Relaxed structures: BiSbTe3

Biaxial strain was applied to BiSbTe3 in the (001) plane. Positive strain is tensile. Indices refer to the conventional cell of the ordered crystal (Pmc21). The atoms and the rest of the lattice relaxed, so that the only stress is the imposed one.

BiSbTe3 (Pmc21), -0.8% biaxial strain in the (001) plane, relaxed in PBE+D3(BJ) (VASP):
{"group": "Pmc2_1", "cell": {"a": 4.241, "b": 12.025, "c": 12.648}, "sites": [["Bi", "2a", 0, 0.0828, 0.4914], ["Bi", "2b", 0.5, 0.2079, 0.8461], ["Sb", "2a", 0, 0.2949, 0.1487], ["Sb", "2b", 0.5, 0.4204, 0.5143], ["Te", "2a", 0, 0.0424, 0.7772], ["Te", "2a", 0, 0.3037, 0.6326], ["Te", "2a", 0, 0.3922, 0.9418], ["Te", "2b", 0.5, 0.1146, 0.0619], ["Te", "2b", 0.5, 0.2064, 0.3685], ["Te", "2b", 0.5, 0.453, 0.2176]]}

BiSbTe3 (Pmc21), +0.8% biaxial strain in the (001) plane, relaxed in PBE+D3(BJ) (VASP):
{"group": "Pmc2_1", "cell": {"a": 4.309, "b": 12.219, "c": 12.418}, "sites": [["Bi", "2a", 0, 0.0826, 0.4938], ["Bi", "2b", 0.5, 0.2091, 0.8458], ["Sb", "2a", 0, 0.2942, 0.1493], ["Sb", "2b", 0.5, 0.4215, 0.5118], ["Te", "2a", 0, 0.0463, 0.7778], ["Te", "2a", 0, 0.308, 0.6303], ["Te", "2a", 0, 0.3905, 0.9395], ["Te", "2b", 0.5, 0.1162, 0.0644], ["Te", "2b", 0.5, 0.2021, 0.3702], ["Te", "2b", 0.5, 0.45, 0.217]]}

BiSbTe3 (Pmc21), +1.6% biaxial strain in the (001) plane, relaxed in PBE+D3(BJ) (VASP):
{"group": "Pmc2_1", "cell": {"a": 4.343, "b": 12.316, "c": 12.316}, "sites": [["Bi", "2a", 0, 0.0822, 0.4945], ["Bi", "2b", 0.5, 0.2098, 0.8458], ["Sb", "2a", 0, 0.2939, 0.1497], ["Sb", "2b", 0.5, 0.4221, 0.5109], ["Te", "2a", 0, 0.0484, 0.7781], ["Te", "2a", 0, 0.3098, 0.629], ["Te", "2a", 0, 0.3895, 0.9384], ["Te", "2b", 0.5, 0.1173, 0.0658], ["Te", "2b", 0.5, 0.2002, 0.3711], ["Te", "2b", 0.5, 0.4487, 0.2168]]}

BiSbTe3 (Pmc21), +1.6% biaxial strain in the (001) plane, other dimensions held, relaxed in PBE+D3(BJ) (VASP):
{"group": "Pmc2_1", "cell": {"a": 4.343, "b": 12.316, "c": 12.524}, "sites": [["Bi", "2a", 0, 0.0824, 0.4902], ["Bi", "2b", 0.5, 0.2096, 0.8483], ["Sb", "2a", 0, 0.2938, 0.147], ["Sb", "2b", 0.5, 0.4218, 0.5151], ["Te", "2a", 0, 0.049, 0.7791], ["Te", "2a", 0, 0.3076, 0.6297], ["Te", "2a", 0, 0.3904, 0.9397], ["Te", "2b", 0.5, 0.1163, 0.0643], ["Te", "2b", 0.5, 0.2023, 0.3708], ["Te", "2b", 0.5, 0.4478, 0.2157]]}
